Relaxed structures: MgZrRhZn

One point defect at a time was put into MgZrRhZn: Zn vacancy; Zr-on-Zn antisite; Rh-on-Zr antisite. The perfect cell has 32 atoms. Its lattice was held, and the atoms relaxed.

A neutral Zn vacancy in MgZrRhZn (F-43m), 32-atom cell, relaxed in r2SCAN (VASP):
{"group": "F-43m", "cell": {"a": 12.914}, "sites": [["Mg", "16e", 0.1269, 0.1269, 0.6269], ["Mg", "16e", 0.1269, 0.1269, 0.1269], ["Rh", "4c", 0.25, 0.25, 0.25], ["Rh", "4d", 0.25, 0.25, 0.75], ["Rh", "24f", 0, 0, 0.2522], ["Zn", "4b", 0, 0, 0.5], ["Zn", "24g", 0.0068, 0.25, 0.75], ["Zr", "16e", 0.1152, 0.1152, 0.8848], ["Zr", "16e", 0.1262, 0.1262, 0.3738]]}

A neutral Zn vacancy in MgZrRhZn (F-43m), 32-atom cell, relaxed in PBEsol (VASP):
{"group": "F-43m", "cell": {"a": 12.84}, "sites": [["Mg", "16e", 0.1263, 0.1263, 0.1263], ["Mg", "16e", 0.1267, 0.1267, 0.6267], ["Rh", "4c", 0.25, 0.25, 0.25], ["Rh", "4d", 0.25, 0.25, 0.75], ["Rh", "24f", 0, 0, 0.2525], ["Zn", "4b", 0, 0, 0.5], ["Zn", "24g", 0.0066, 0.25, 0.75], ["Zr", "16e", 0.1155, 0.1155, 0.8845], ["Zr", "16e", 0.1263, 0.1263, 0.3737]]}

A neutral Zr-on-Zn antisite in MgZrRhZn (F-43m), 32-atom cell, relaxed in r2SCAN (VASP):
{"group": "F-43m", "cell": {"a": 12.914}, "sites": [["Mg", "16e", 0.1244, 0.1244, 0.6244], ["Mg", "16e", 0.1299, 0.1299, 0.1299], ["Rh", "4c", 0.25, 0.25, 0.25], ["Rh", "4d", 0.25, 0.25, 0.75], ["Rh", "24f", 0, 0, 0.2481], ["Zn", "4b", 0, 0, 0.5], ["Zn", "24g", 0.0014, 0.25, 0.25], ["Zr", "4a", 0, 0, 0], ["Zr", "16e", 0.1241, 0.1241, 0.3759], ["Zr", "16e", 0.1264, 0.1264, 0.8736]]}

A neutral Zr-on-Zn antisite in MgZrRhZn (F-43m), 32-atom cell, relaxed in PBEsol (VASP):
{"group": "F-43m", "cell": {"a": 12.84}, "sites": [["Mg", "16e", 0.1246, 0.1246, 0.6246], ["Mg", "16e", 0.1297, 0.1297, 0.1297], ["Rh", "4c", 0.25, 0.25, 0.25], ["Rh", "4d", 0.25, 0.25, 0.75], ["Rh", "24f", 0, 0, 0.2484], ["Zn", "4b", 0, 0, 0.5], ["Zn", "24g", 0.0011, 0.25, 0.25], ["Zr", "4a", 0, 0, 0], ["Zr", "16e", 0.1243, 0.1243, 0.3757], ["Zr", "16e", 0.126, 0.126, 0.874]]}

A neutral Rh-on-Zr antisite in MgZrRhZn (F-43m), 32-atom cell, relaxed in r2SCAN (VASP):
{"group": "F-43m", "cell": {"a": 12.914}, "sites": [["Mg", "4a", 0, 0, 0], ["Mg", "4b", 0, 0, 0.5], ["Mg", "24g", 0.0008, 0.25, 0.75], ["Rh", "4d", 0.25, 0.25, 0.75], ["Rh", "16e", 0.1261, 0.1261, 0.1261], ["Rh", "16e", 0.1272, 0.1272, 0.6272], ["Zn", "16e", 0.1251, 0.1251, 0.3749], ["Zn", "16e", 0.1345, 0.1345, 0.8655], ["Zr", "4c", 0.25, 0.25, 0.25], ["Zr", "24f", 0, 0, 0.2495]]}

A neutral Rh-on-Zr antisite in MgZrRhZn (F-43m), 32-atom cell, relaxed in PBEsol (VASP):
{"group": "F-43m", "cell": {"a": 12.84}, "sites": [["Mg", "4a", 0, 0, 0], ["Mg", "4b", 0, 0, 0.5], ["Mg", "24g", 0.0007, 0.25, 0.75], ["Rh", "4d", 0.25, 0.25, 0.75], ["Rh", "16e", 0.126, 0.126, 0.126], ["Rh", "16e", 0.1271, 0.1271, 0.6271], ["Zn", "16e", 0.125, 0.125, 0.375], ["Zn", "16e", 0.1341, 0.1341, 0.8659], ["Zr", "4c", 0.25, 0.25, 0.25], ["Zr", "24f", 0, 0, 0.2495]]}
